Crystal record: MoCd6 (Fm-3m)

This crystal was built from CrHg6 (Fm-3m; itself made from MoZn6 by substitution) by replacing Cr by Mo, then replacing Hg by Cd.

How was it computed?
The geometry is from PBEsol (VASP, 450 eV cutoff) under symmetry constraints. Values from the machine-learned potential MACE-MPA-0 follow a separate relaxation.

Computing times, on virtual CPUs of a shared server
Method | k-points | One run
PBEsol (VASP) | 8×8×8 | not given
TPSS (Quantum ESPRESSO) | 8×8×8 | 11 min on 16 CPUs
MACE-MPA-0 | n/a | under 1 s on 1 CPU
One run is the wall time to compute the 7-atom cell from scratch, at fixed geometry with those k-points, plus any analysis of its bands, orbitals and charges, which differs between methods.

The density of states is a broadened average over interpolated bands, and can be 20% or more from the value at the Fermi level itself. The orbitals' densities at the program's own Fermi level add up to more than the PBEsol density of states. Two such values in three are over 10% too low, and some by half. The spins were started parallel, and another order may lie lower.

What does the calculation predict?
Formation energy (eV/atom): PBEsol gives 0.149, MACE-MPA-0 gives 0.176
Spin moment per atom (μB): PBEsol gives 0.02
Volume per atom (Å³): PBEsol gives 20.93, MACE-MPA-0 gives 21.89
Bulk modulus (GPa): MACE-MPA-0 gives 77
Density of states at E_F (states/eV per atom): PBEsol gives 0.50

It has no band gap in PBEsol, and the states at the Fermi level are mainly Mo d.

What is known of its stability?
At 0 K, MACE-MPA-0 finds no imaginary vibration in a supercell of 56 atoms. In PBEsol it is unstable against its elements.

Where are the atoms?
The crystal is cubic, Fm-3m (No. 225), with a = 8.369 Å. Its sites are Mo 4a (0, 0, 0); Cd 24d (0, 1/4, 1/4).